La2MoAl8 (P4/mmm)

This crystal was derived from La2FeAl8 (P4/mmm; itself made from Lu2FeGa8 by substitution) by replacing Fe by Mo.

Method
We optimised the atoms and lattice with plane-wave PBE in VASP, keeping the symmetry. We then ran r2SCAN+rVV10 (VASP) on the result. For comparison we relaxed it with the machine-learned potential MACE-MPA-0.

Computing times, on virtual CPUs of a shared server
Method | k-points | One run
PBE (VASP) | 8×8×3 | 2.2 min on 2 CPUs
r2SCAN+rVV10 (VASP) | 8×8×3 | 8.1 min on 4 CPUs
MACE-MPA-0 | n/a | under 1 s on 1 CPU
One run is the wall time to compute the 11-atom cell from scratch, at fixed geometry with those k-points, plus any analysis of its bands, orbitals and charges, which differs between methods.

The density of states is a broadened average over interpolated bands, and can be 20% or more from the value at the Fermi level itself.

Structure
data_La2MoAl8
_symmetry_space_group_name_H-M 'P4/mmm'
_symmetry_Int_Tables_number 123
_cell_length_a 4.437
_cell_length_b 4.437
_cell_length_c 11.848
_cell_angle_alpha 90
_cell_angle_beta 90
_cell_angle_gamma 90
loop_
_atom_site_label
_atom_site_fract_x
_atom_site_fract_y
_atom_site_fract_z
Al1 0 0.5 0.1183
Al2 0 0.5 0.5
Al3 0.5 0.5 0.3156
Mo1 0 0 0
La1 0 0 0.3093

Stability
At 0 K, MACE-MPA-0 finds it unstable, with imaginary vibration in a supercell of 44 atoms (down to 43i cm⁻¹).

Properties
Method | Formation energy (eV/atom) | Volume per atom (Å³) | Bulk modulus (GPa) | Density of states within 0.4 eV of E_F (states/eV per atom)
PBE | −0.205 | 21.20 | n/a | 0.61
MACE-MPA-0 | −0.220 | 20.94 | 66 | n/a
r2SCAN+rVV10 | n/a | n/a | n/a | 0.55

It has no band gap in PBE. PBEsol in the program GPAW has no result, as it didn't converge within the allowed steps.